Crystal record: Ag2HgPbSe2Te2 (Fmm2)

This crystal was derived from Ag2HgSnSe2Te2 (Fmm2) by replacing Sn by Pb.

Structure relaxed by r2SCAN in a DFT program. Relaxed separately: PBEsol.

Computing times, on virtual CPUs of a shared Intel Xeon server
Method | k-points | One run
r2SCAN | 7×7×7 | 2.1 min on 2 CPUs
PBEsol | 7×7×7 | 3.6 min on 1 CPU
HISS | 4×4×4 | 98 s on 4 CPUs
HSE06 | 7×7×7 | 2.5 min on 16 CPUs
One run is the wall time to compute the 8-atom cell from scratch, at fixed geometry with those k-points, plus any analysis of its bands, orbitals and charges, which differs between methods.

For the thermal conductivity, force constants were fitted to randomly displaced supercells, with k-meshes of their own, for the phonons' Boltzmann equation with three-phonon, four-phonon and isotope scattering. The crystal is perfect, ordered and at its 0 K volume, and conduction and scattering by electrons are left out. With r2SCAN or PBEsol, half of about 90 measured crystals came within a fifth and nine in ten within a factor of 2, not counting the softest and most anharmonic, for which no value is given. Heat that tunnels between modes is added, by Wigner's formula. Where a gap was too narrow for Born charges, long-range dipole forces are left out, which in tests changed a value by up to about 10%. A random alloy can conduct several times less than an ordered one, and tens of times less if its masses differ widely. A learned potential lacks long-range dipole forces, and is typically 10 to 25% from DFT.

The crystal is orthorhombic (Fmm2). Its primitive cell in JSON:
{"lattice_angstrom": [[0.0, 4.5442, 6.3337], [4.4234, 0.0, 6.3337], [4.4234, 4.5442, 0.0]], "species": ["Se", "Se", "Ag", "Ag", "Pb", "Te", "Te", "Hg"], "fractional": [[0.6426, 0.1429, 0.3574], [0.1429, 0.6426, 0.8571], [0.4982, 0.4982, 0.0018], [0.9982, 0.9982, 0.5018], [0.2659, 0.2659, 0.7341], [0.3848, 0.8735, 0.1265], [0.8735, 0.3848, 0.6152], [0.7682, 0.7682, 0.2318]]}

At 0 K, r2SCAN finds no imaginary vibration at the zone centre.

Property | Method and value
Formation energy (eV/atom) | r2SCAN gives −0.166, PBEsol gives −0.075
Volume per atom (Å³) | r2SCAN gives 31.83, PBEsol gives 30.80
Mean lattice thermal conductivity at 300 K (W/(m K)) | r2SCAN gives 0.610, PBEsol gives 0.867
Bulk modulus (GPa) | PBEsol gives 47

It has no band gap in r2SCAN, and the states at the Fermi level are mainly Te p and Se p. It has none in HSE06 either. The machine-learned potential PET-OMAD-S disagrees on the mean lattice thermal conductivity at 300 K, giving 0.362 W/(m K).